Relaxed structures: ScSb5Se6Te3

In a sheet of ScSb5Se6Te3, one Te atom in 9 (site 3 of 3) was replaced by P or As. All runs used one cell of 45 atoms, in which the atoms and the in-plane lattice relaxed.

A sheet of ScSb5Se6Te3, relaxed in r2SCAN:
45
Lattice="2.3061 -12.0381 0 9.3384 8.0289 0 0 0 20.1231" pbc="T T F"
Se 6.214 -7.129 6.562
Se 5.446 -3.117 6.562
Se 4.677 0.896 6.562
Se 2.982 -9.829 6.672
Se 2.214 -5.816 6.672
Se 9.355 -4.448 6.75
Se 1.445 -1.803 6.672
Se 8.587 -0.435 6.75
Se 7.818 3.578 6.75
Sb 3.81 -7.59 8.039
Sb 7.044 -4.891 7.999
Sb 3.041 -3.577 8.039
Sb 6.275 -0.878 7.999
Sb 2.272 0.435 8.039
Sb 5.507 3.135 7.999
Sc 10.043 -2.236 8.187
Sc 9.274 1.777 8.187
Sc 8.506 5.789 8.187
Se 11.546 -4.028 9.765
Se 10.777 -0.015 9.765
Se 10.009 3.997 9.765
Se 7.905 -2.646 9.875
Se 7.136 1.367 9.875
Se 6.367 5.38 9.875
Se 5.38 -9.369 9.978
Se 4.611 -5.357 9.978
Se 3.842 -1.344 9.978
Sb 6.207 -7.131 11.707
Sb 5.438 -3.118 11.707
Sb 4.669 0.895 11.707
Sb 3.116 -9.803 11.755
Sb 2.348 -5.79 11.755
Sb 9.323 -4.454 11.806
Sb 1.579 -1.778 11.755
Sb 8.554 -0.441 11.806
Sb 7.785 3.571 11.806
Te 3.901 -7.573 13.485
Te 6.989 -4.901 13.523
Te 3.132 -3.56 13.485
Te 6.22 -0.888 13.523
Te 2.364 0.453 13.485
Te 5.452 3.124 13.523
Te 10.107 -2.224 13.577
Te 9.339 1.789 13.577
Te 8.57 5.802 13.577

A sheet of ScSb5Se6Te3, relaxed in PBEsol:
45
Lattice="2.2799 -11.9016 0 9.2272 7.9368 0 0 0 20.1231" pbc="T T F"
Se 6.125 -7.052 6.587
Se 5.365 -3.085 6.587
Se 4.606 0.882 6.587
Se 2.933 -9.72 6.697
Se 2.173 -5.753 6.697
Se 1.413 -1.786 6.697
Se 9.274 -4.393 6.785
Se 8.514 -0.425 6.785
Se 7.754 3.542 6.785
Sb 6.947 -4.838 8.044
Sb 6.187 -0.871 8.044
Sb 5.427 3.096 8.044
Sb 3.777 -7.502 8.071
Sb 3.017 -3.535 8.071
Sb 2.257 0.432 8.071
Sc 9.935 -2.209 8.201
Sc 9.175 1.758 8.201
Sc 8.416 5.725 8.201
Se 11.414 -3.983 9.804
Se 10.654 -0.015 9.804
Se 9.894 3.952 9.804
Se 5.339 -9.259 9.94
Se 4.579 -5.292 9.94
Se 7.791 -2.62 9.874
Se 3.819 -1.325 9.94
Se 7.031 1.347 9.874
Se 6.271 5.314 9.874
Sb 3.071 -9.694 11.726
Sb 6.137 -7.05 11.688
Sb 2.311 -5.726 11.726
Sb 5.377 -3.083 11.688
Sb 1.551 -1.759 11.726
Sb 4.617 0.884 11.688
Sb 9.211 -4.405 11.754
Sb 8.451 -0.438 11.754
Sb 7.691 3.53 11.754
Te 3.853 -7.488 13.473
Te 6.903 -4.847 13.504
Te 3.093 -3.52 13.473
Te 9.991 -2.199 13.533
Te 6.143 -0.88 13.504
Te 2.333 0.447 13.473
Te 9.231 1.768 13.533
Te 5.383 3.088 13.504
Te 8.471 5.736 13.533

A sheet of ScSb5Se6Te3, relaxed in r2SCAN+rVV10:
45
Lattice="2.2922 -11.9658 0 9.2809 7.9803 0 0 0 20.1231" pbc="T T F"
Se 6.171 -7.088 6.561
Se 5.407 -3.099 6.561
Se 4.643 0.889 6.561
Se 2.965 -9.769 6.672
Se 2.201 -5.781 6.672
Se 1.437 -1.792 6.672
Se 9.301 -4.421 6.751
Se 8.537 -0.432 6.751
Se 7.773 3.556 6.751
Sb 3.793 -7.543 8.045
Sb 6.995 -4.862 8.011
Sb 3.029 -3.555 8.045
Sb 6.231 -0.874 8.011
Sb 2.265 0.434 8.045
Sb 5.467 3.115 8.011
Sc 9.985 -2.222 8.188
Sc 9.221 1.767 8.188
Sc 8.457 5.755 8.188
Se 11.475 -4.004 9.773
Se 10.711 -0.016 9.773
Se 9.947 3.973 9.773
Se 7.848 -2.632 9.876
Se 7.084 1.357 9.876
Se 6.32 5.346 9.876
Se 5.354 -9.312 9.969
Se 4.59 -5.323 9.969
Se 3.826 -1.335 9.969
Sb 6.172 -7.088 11.702
Sb 5.408 -3.099 11.702
Sb 4.643 0.89 11.702
Sb 3.094 -9.745 11.75
Sb 2.33 -5.756 11.75
Sb 9.264 -4.428 11.797
Sb 1.566 -1.768 11.75
Sb 8.5 -0.439 11.797
Sb 7.736 3.549 11.797
Te 3.876 -7.527 13.485
Te 6.945 -4.872 13.524
Te 3.112 -3.539 13.485
Te 6.181 -0.883 13.524
Te 2.348 0.45 13.485
Te 5.417 3.105 13.524
Te 10.047 -2.21 13.573
Te 9.283 1.778 13.573
Te 8.519 5.767 13.573

P substituting for Te (site 3 of 3) in a sheet of ScSb5Se6Te3, 1 in 9, relaxed in r2SCAN:
45
Lattice="2.289 -11.9491 0 9.306 7.9765 0 0 0 20.1231" pbc="T T F"
Se 2.956 -9.747 6.645
Se 6.197 -7.067 6.563
Se 2.205 -5.771 6.604
Se 5.436 -3.092 6.563
Se 1.434 -1.799 6.645
Se 4.681 0.897 6.577
Se 9.31 -4.41 6.742
Se 8.535 -0.441 6.709
Se 7.767 3.564 6.709
Sb 3.738 -7.533 8.027
Sb 7.002 -4.852 7.977
Sb 2.979 -3.568 8.027
Sb 6.27 -0.858 8.024
Sb 5.509 3.114 8.024
Sb 2.258 0.433 8.055
Sc 10.005 -2.194 8.177
Sc 9.242 1.77 8.157
Sc 8.486 5.737 8.177
Se 11.495 -3.992 9.733
Se 10.717 0.023 9.717
Se 9.967 3.939 9.717
Se 7.88 -2.607 9.892
Se 7.142 1.368 9.859
Se 6.359 5.335 9.892
Se 5.358 -9.304 9.962
Se 4.579 -5.317 10.009
Se 3.829 -1.324 9.962
Sb 6.177 -7.083 11.708
Sb 5.411 -3.085 11.708
Sb 2.331 -5.747 11.764
Sb 8.517 -0.436 11.837
Sb 4.5 0.862 11.785
Sb 7.752 3.553 11.837
Sb 3.194 -9.86 11.85
Sb 9.292 -4.414 11.856
Sb 1.613 -1.607 11.85
P 2.37 0.454 13.229
Te 3.905 -7.536 13.497
Te 6.953 -4.862 13.531
Te 3.133 -3.503 13.497
Te 6.176 -0.882 13.54
Te 5.413 3.102 13.54
Te 10.084 -2.222 13.628
Te 9.304 1.782 13.611
Te 8.549 5.792 13.628

P substituting for Te (site 3 of 3) in a sheet of ScSb5Se6Te3, 1 in 9, relaxed in PBEsol:
45
Lattice="2.2646 -11.8215 0 9.183 7.8868 0 0 0 20.1231" pbc="T T F"
Se 6.093 -7.002 6.591
Se 2.164 -5.713 6.635
Se 5.338 -3.063 6.591
Se 4.596 0.88 6.596
Se 2.915 -9.651 6.67
Se 1.406 -1.776 6.67
Se 8.464 -0.427 6.743
Se 7.707 3.525 6.743
Se 9.218 -4.362 6.777
Sb 6.902 -4.806 8.036
Sb 3.723 -7.449 8.06
Sb 2.971 -3.525 8.06
Sb 6.176 -0.85 8.064
Sb 2.246 0.43 8.082
Sb 5.425 3.073 8.064
Sc 9.89 -2.173 8.188
Sc 9.137 1.75 8.179
Sc 8.387 5.674 8.188
Se 11.343 -3.955 9.777
Se 10.578 0.007 9.778
Se 9.831 3.902 9.778
Se 5.318 -9.19 9.922
Se 7.758 -2.593 9.886
Se 3.81 -1.317 9.922
Se 7.018 1.344 9.867
Se 6.25 5.277 9.886
Se 4.548 -5.256 9.958
Sb 6.104 -7.009 11.689
Sb 2.287 -5.69 11.726
Sb 5.346 -3.053 11.689
Sb 3.145 -9.753 11.815
Sb 9.166 -4.372 11.796
Sb 1.582 -1.597 11.815
Sb 8.41 -0.434 11.779
Sb 4.454 0.853 11.778
Sb 7.654 3.512 11.779
P 2.328 0.446 13.222
Te 3.848 -7.452 13.478
Te 6.857 -4.814 13.52
Te 3.086 -3.475 13.478
Te 6.092 -0.878 13.524
Te 5.336 3.068 13.524
Te 9.957 -2.198 13.575
Te 9.188 1.76 13.561
Te 8.44 5.722 13.575

As substituting for Te (site 3 of 3) in a sheet of ScSb5Se6Te3, 1 in 9, relaxed in r2SCAN:
45
Lattice="2.2917 -11.963 0 9.3211 7.9866 0 0 0 20.1231" pbc="T T F"
Se 6.208 -7.073 6.56
Se 2.215 -5.777 6.609
Se 5.446 -3.097 6.56
Se 4.691 0.899 6.584
Se 2.961 -9.76 6.653
Se 9.322 -4.415 6.74
Se 1.436 -1.8 6.653
Se 8.545 -0.447 6.707
Se 7.775 3.573 6.707
Sb 3.747 -7.543 8.032
Sb 7.009 -4.858 7.966
Sb 2.985 -3.569 8.032
Sb 6.278 -0.858 8.022
Sb 5.517 3.118 8.022
Sb 2.257 0.432 8.074
Sc 9.255 1.773 8.144
Sc 10.022 -2.199 8.173
Sc 8.5 5.747 8.173
Se 11.513 -3.995 9.733
Se 10.731 0.027 9.705
Se 9.981 3.941 9.705
Se 7.163 1.372 9.848
Se 7.898 -2.61 9.897
Se 6.374 5.344 9.897
Se 5.358 -9.318 9.97
Se 4.585 -5.323 10.003
Se 3.827 -1.324 9.97
Sb 6.186 -7.092 11.699
Sb 2.33 -5.755 11.749
Sb 5.419 -3.087 11.699
Sb 9.304 -4.419 11.841
Sb 8.529 -0.436 11.826
Sb 4.536 0.869 11.79
Sb 7.764 3.558 11.826
Sb 3.176 -9.845 11.857
Sb 1.604 -1.641 11.857
As 2.375 0.455 13.362
Te 3.905 -7.531 13.488
Te 6.965 -4.867 13.52
Te 3.137 -3.522 13.488
Te 6.198 -0.883 13.534
Te 5.432 3.111 13.534
Te 10.09 -2.217 13.619
Te 9.323 1.786 13.596
Te 8.557 5.789 13.619

As substituting for Te (site 3 of 3) in a sheet of ScSb5Se6Te3, 1 in 9, relaxed in PBEsol:
45
Lattice="2.2673 -11.8355 0 9.2005 7.8974 0 0 0 20.1231" pbc="T T F"
Se 6.105 -7.009 6.591
Se 2.177 -5.718 6.64
Se 5.35 -3.067 6.591
Se 4.604 0.882 6.608
Se 2.919 -9.664 6.678
Se 1.408 -1.777 6.678
Se 8.469 -0.437 6.745
Se 7.708 3.535 6.745
Se 9.235 -4.366 6.773
Sb 6.916 -4.81 8.028
Sb 3.734 -7.457 8.064
Sb 2.981 -3.527 8.064
Sb 6.182 -0.855 8.07
Sb 2.246 0.43 8.095
Sb 5.429 3.079 8.07
Sc 9.908 -2.177 8.184
Sc 9.149 1.753 8.165
Sc 8.402 5.685 8.184
Se 11.364 -3.958 9.781
Se 10.591 0.013 9.761
Se 9.846 3.902 9.761
Se 5.321 -9.206 9.933
Se 7.776 -2.596 9.886
Se 3.81 -1.314 9.933
Se 7.04 1.349 9.856
Se 6.266 5.286 9.886
Se 4.557 -5.262 9.954
Sb 6.117 -7.017 11.688
Sb 2.29 -5.696 11.707
Sb 5.357 -3.055 11.688
Sb 3.129 -9.74 11.81
Sb 9.185 -4.375 11.787
Sb 1.575 -1.628 11.81
Sb 8.425 -0.434 11.769
Sb 4.492 0.86 11.778
Sb 7.668 3.517 11.769
As 2.332 0.447 13.348
Te 3.846 -7.451 13.465
Te 6.875 -4.818 13.513
Te 3.087 -3.491 13.465
Te 6.117 -0.877 13.52
Te 9.21 1.764 13.544
Te 5.36 3.075 13.52
Te 9.968 -2.193 13.566
Te 8.452 5.722 13.566

As substituting for Te (site 3 of 3) in a sheet of ScSb5Se6Te3, 1 in 9, relaxed in r2SCAN+rVV10:
45
Lattice="2.2785 -11.8938 0 9.2599 7.939 0 0 0 20.1231" pbc="T T F"
Se 6.157 -7.037 6.562
Se 2.204 -5.743 6.613
Se 5.399 -3.08 6.562
Se 4.651 0.891 6.585
Se 2.949 -9.705 6.654
Se 9.264 -4.39 6.739
Se 1.432 -1.787 6.654
Se 8.493 -0.444 6.709
Se 7.728 3.551 6.709
Sb 3.741 -7.497 8.038
Sb 6.962 -4.832 7.983
Sb 2.984 -3.545 8.038
Sb 6.231 -0.854 8.036
Sb 5.474 3.097 8.036
Sb 2.251 0.431 8.078
Sc 9.198 1.762 8.147
Sc 9.963 -2.187 8.173
Sc 8.449 5.714 8.173
Se 11.436 -3.974 9.744
Se 10.658 0.021 9.721
Se 9.911 3.92 9.721
Se 7.103 1.361 9.85
Se 7.837 -2.601 9.892
Se 6.321 5.314 9.892
Se 5.335 -9.259 9.962
Se 4.567 -5.29 9.99
Se 3.813 -1.318 9.962
Sb 6.15 -7.052 11.697
Sb 2.312 -5.722 11.739
Sb 5.387 -3.068 11.697
Sb 3.151 -9.786 11.847
Sb 9.243 -4.394 11.832
Sb 1.59 -1.636 11.847
Sb 8.476 -0.435 11.813
Sb 4.514 0.865 11.79
Sb 7.715 3.537 11.813
As 2.355 0.451 13.357
Te 3.876 -7.487 13.486
Te 6.919 -4.84 13.526
Te 3.114 -3.504 13.486
Te 6.156 -0.879 13.537
Te 5.395 3.092 13.537
Te 10.027 -2.203 13.612
Te 9.264 1.775 13.586
Te 8.503 5.753 13.612
